Crystal record: SrTi2ZrO6 (R32)

This crystal was derived from BaTi2HfO6 (R32; itself made from LaAlO3 by substitution) by replacing Ba by Sr, then replacing Hf by Zr.

Method
Structure relaxed by PBE in our DFT code. Also run on that structure: r2SCAN (our DFT code) and LDA (VASP). Relaxed separately: the machine-learned potential SevenNet-l3i5.

Computing times, on virtual CPUs of a shared Intel Xeon (Granite Rapids) server
Method | k-points | One run
PBE (our DFT code) | 7×7×7 | 83 s on 1 CPU
LDA (VASP) | 7×7×7 | not given
r2SCAN (our DFT code) | 7×7×7 | 3.8 min on 1 CPU
HSE06 (our DFT code) | 4×4×4 | 4.9 min on 2 CPUs
SevenNet-l3i5 | n/a | under 1 s on 1 CPU
One run is the wall time to compute the 10-atom cell from scratch, at fixed geometry with those k-points, plus any analysis of its bands, orbitals and charges, which differs between methods.

A machine-learned potential finds that this structure, once disturbed, distorts and gains at least 57 meV per atom. The density of states is a broadened average over interpolated bands, and can be 20% or more from the value at the Fermi level itself. PBE often misses the gap of magnetic compounds like this one. The spins were started parallel, and another order may lie lower.

Structure
The crystal is trigonal (R32). Its primitive cell in extended XYZ format, in Å:
10
Lattice="2.7859 1.6085 4.4406 -2.7859 1.6085 4.4406 0 -3.2169 4.4406" pbc="T T T"
O 1.581 -0.478 4.441
O -1.205 -1.13 4.441
O -0.376 1.608 4.441
O 1.028 1.781 6.661
O -2.057 0 6.661
O 1.028 -1.781 6.661
Ti 0 0 9.912
Ti 0 0 3.41
Sr 0 0 0
Zr 0 0 6.661

Stability
At 0 K, SevenNet-l3i5 finds it unstable, with imaginary vibration at the zone centre (down to 197i cm⁻¹).

Properties
Property | PBE | SevenNet-l3i5 | r2SCAN | LDA
Formation energy (eV/atom) | −2.908 | −2.924 | n/a | n/a
Spin moment per atom (μB) | 0.18 | n/a | 0.20 | 0.11
Volume per atom (Å³) | 11.94 | 11.89 | n/a | n/a
Density of states at E_F (states/eV per atom) | 0.42 | n/a | 0.33 | 0.60

It has no band gap in PBE, and the states at the Fermi level are mainly Ti d.